Trigonal Ca2Cd3Si from first principles

Ca2Cd3Si was derived from Ca2Hg3Ge (R-3m; itself made from Ca2Pd3Ge by substitution) by replacing Ge by Si, then replacing Hg by Cd.

Method
The geometry is from PBE (VASP, 450 eV cutoff) under symmetry constraints. Values from the machine-learned potential PET-OMAD-S follow a separate relaxation.

Computing times, on virtual CPUs of a shared server
Method | k-points | One run
PBE (VASP) | 7×7×7 | not given
r2SCAN (Quantum ESPRESSO) | 7×7×7 | 9.2 min on 2 CPUs
PET-OMAD-S | n/a | under 1 s on 1 CPU
One run is the wall time to compute the 6-atom cell from scratch, at fixed geometry with those k-points, plus any analysis of its bands, orbitals and charges, which differs between methods.

The density of states is a broadened average over interpolated bands, and can be 20% or more from the value at the Fermi level itself.

Structure
The crystal is trigonal (R-3m). Its primitive cell in POSCAR format:
Ca2Cd3Si
1.0
2.9045 1.6769 -4.9495
0 -3.3539 -4.9495
-2.9045 1.6769 -4.9495
Ca Si Cd
2 1 3
Direct
0.8725 0.8725 0.8725
0.1275 0.1275 0.1275
0.5 0.5 0.5
0.5 0.5 0
0 0.5 0.5
0.5 0 0.5

Properties
Method | Formation energy (eV/atom) | Volume per atom (Å³) | Bulk modulus (GPa) | Density of states at E_F (states/eV per atom)
PBE | −0.242 | 24.11 | n/a | 0.48
PET-OMAD-S | −0.297 | 22.58 | 51 | n/a

It has no band gap in PBE.

Stability
At 0 K, PET-OMAD-S finds no imaginary vibration in a supercell of 48 atoms.